Relaxed structures: HfZrI4Cl2

In HfZrI4Cl2, a fraction x of the I atoms was replaced by Br. Every composition used one cell of 8 atoms with 4 of these sites, and the atoms and the lattice relaxed.

HfZrI3BrCl2 (P1), relaxed in rev-vdW-DF2 (VASP):
8
Lattice="-0.0059 -0.0295 6.2227 -7.1303 -0.2231 -0.0091 3.2582 -5.8702 0.0114" pbc="T T T"
Hf 3.245 -5.863 0.018
Cl 1.217 -5.791 1.53
I -2.717 -3.946 1.548
Br 0.98 -1.947 1.517
Zr -3.869 -6.105 3.112
Cl 2.185 -4.177 4.721
I -1.268 -2.101 4.674
I -4.719 -0.288 4.689

HfZrI2Br2Cl2 (C2), relaxed in rev-vdW-DF2 (VASP):
{"group": "C2", "cell": {"a": 7.169, "b": 11.468, "c": 6.188, "beta": 90.29}, "sites": [["Br", "4c", 0.1546, 0.8353, 0.7561], ["Cl", "4c", 0.1357, 0.1547, 0.7568], ["Hf", "2a", 0, 0.0004, 0], ["I", "4c", 0.1597, 0.5016, 0.7511], ["Zr", "2b", 0, 0.9995, 0.5]]}

HfZrIBr3Cl2 (P1), relaxed in rev-vdW-DF2 (VASP):
8
Lattice="-0.0175 -0.0228 6.1329 -6.6943 -0.1188 0.0056 3.1386 -5.8669 -0.002" pbc="T T T"
Hf -0.007 -0.007 0.003
Cl 1.098 -5.856 1.49
I -2.347 -3.889 1.524
Br 1.015 -1.958 1.498
Zr -6.696 -0.136 3.065
Cl 2.055 -4.167 4.636
Br -1.167 -1.921 4.616
Br -4.514 -0.201 4.643

HfZrBr4Cl2 (C2), relaxed in rev-vdW-DF2 (VASP):
{"group": "C2", "cell": {"a": 6.664, "b": 11.357, "c": 6.087, "beta": 90.2}, "sites": [["Br", "4c", 0.1675, 0.8327, 0.7557], ["Br", "4c", 0.1682, 0.5028, 0.7535], ["Cl", "4c", 0.1495, 0.1564, 0.7564], ["Hf", "2a", 0, 0.0001, 0], ["Zr", "2b", 0, 0.9992, 0.5]]}
